Relaxed structures: SnSe

In SnSe, every Se atom was replaced by S or Te. Each began in the structure of SnSe, and the atoms and the lattice relaxed within its symmetry.

SnSe (Fm-3m), relaxed in PBE (CP2K):
{"group": "Fm-3m", "cell": {"a": 6.092}, "sites": [["Se", "4b", 0, 0, 0.5], ["Sn", "4a", 0, 0, 0]]}

SnS (Fm-3m), unstable to distortion according to a learned potential, relaxed in r2SCAN+SOC (VASP):
{"group": "Fm-3m", "cell": {"a": 5.797}, "sites": [["S", "4b", 0, 0, 0.5], ["Sn", "4a", 0, 0, 0]]}

SnS (Fm-3m), unstable to distortion according to a learned potential, relaxed in PBE (CP2K):
{"group": "Fm-3m", "cell": {"a": 5.885}, "sites": [["S", "4b", 0, 0, 0.5], ["Sn", "4a", 0, 0, 0]]}

SnS (Fm-3m), held on the lattice of SnSe, relaxed in PBEsol (Quantum ESPRESSO):
{"group": "Fm-3m", "cell": {"a": 5.941}, "sites": [["S", "4b", 0, 0, 0.5], ["Sn", "4a", 0, 0, 0]]}

SnS (Fm-3m), held on the lattice of SnSe, relaxed in r2SCAN+SOC (VASP):
{"group": "Fm-3m", "cell": {"a": 6.006}, "sites": [["S", "4b", 0, 0, 0.5], ["Sn", "4a", 0, 0, 0]]}

SnS (Fm-3m), held on the lattice of SnSe, relaxed in PBE (CP2K):
{"group": "Fm-3m", "cell": {"a": 6.092}, "sites": [["S", "4b", 0, 0, 0.5], ["Sn", "4a", 0, 0, 0]]}
